Relaxed structures: TiNbO4

Biaxial strain was applied to TiNbO4 in the (001) plane. Positive strain is tensile. The atoms and the rest of the lattice relaxed, so that the only stress is the imposed one.

TiNbO4 (I-4m2), -0.8% biaxial strain in the (001) plane, spin-polarized, relaxed in PBE (VASP):
{"group": "I-4m2", "cell": {"a": 3.894, "c": 9.923}, "sites": [["Nb", "2d", 0, 0.5, 0.75], ["O", "4e", 0, 0, 0.2066], ["O", "4f", 0, 0.5, 0.545], ["Ti", "2a", 0, 0, 0]]}

TiNbO4 (I-4m2), +0.8% biaxial strain in the (001) plane, spin-polarized, relaxed in PBE (VASP):
{"group": "I-4m2", "cell": {"a": 3.957, "c": 9.669}, "sites": [["Nb", "2d", 0, 0.5, 0.75], ["O", "4e", 0, 0, 0.2102], ["O", "4f", 0, 0.5, 0.5413], ["Ti", "2a", 0, 0, 0]]}

TiNbO4 (I-4m2), +1.6% biaxial strain in the (001) plane, spin-polarized, relaxed in PBE (VASP):
{"group": "I-4m2", "cell": {"a": 3.988, "c": 9.56}, "sites": [["Nb", "2d", 0, 0.5, 0.75], ["O", "4e", 0, 0, 0.2117], ["O", "4f", 0, 0.5, 0.5397], ["Ti", "2a", 0, 0, 0]]}

TiNbO4 (I-4m2), +1.6% biaxial strain in the (001) plane, other dimensions held, spin-polarized, relaxed in PBE (VASP):
{"group": "I-4m2", "cell": {"a": 3.988, "c": 9.79}, "sites": [["Nb", "2d", 0, 0.5, 0.75], ["O", "4e", 0, 0, 0.2088], ["O", "4f", 0, 0.5, 0.5438], ["Ti", "2a", 0, 0, 0]]}
